Relaxed structures: WS2

One point defect at a time was put into a sheet of WS2: S vacancy; W vacancy; S-on-W antisite. The perfect cell has 36 atoms. Its lattice was held, and the atoms relaxed.

A neutral S-on-W antisite in a sheet of WS2, 36-atom cell, relaxed in PBE (Quantum ESPRESSO):
36
Lattice="-9.5568 -5.5176 0 9.5568 -5.5176 0 0 0 16.15" pbc="T T F"
S 3.151 -9.213 6.494
S -0.056 -9.104 6.505
S -4.77 -6.468 6.489
S 4.725 -6.472 6.494
S 7.872 -6.487 6.53
S -1.616 -6.397 6.494
S 1.567 -6.41 6.489
S -3.245 -3.703 6.494
S -0.032 -3.656 6.513
S 3.206 -3.714 6.494
S 6.372 -3.713 6.513
S 1.642 -1.009 6.505
S 0.651 -10.656 8.074
W 4.736 -8.298 8.074
W -1.639 -8.22 8.074
W 1.57 -8.214 8.074
W -6.331 -5.564 8.074
W 6.327 -5.58 8.074
W -3.217 -5.523 8.074
W -0.022 -5.496 8.074
W 3.163 -5.538 8.074
W -1.671 -2.762 8.074
W 1.616 -2.823 8.074
W 4.784 -2.784 8.074
S -0.056 -9.104 9.642
S 7.872 -6.487 9.618
S -0.032 -3.656 9.635
S 6.372 -3.713 9.635
S 1.642 -1.009 9.642
S 3.151 -9.213 9.653
S -4.77 -6.468 9.658
S 4.725 -6.472 9.654
S -1.616 -6.397 9.654
S 1.567 -6.41 9.658
S -3.245 -3.703 9.654
S 3.206 -3.714 9.654
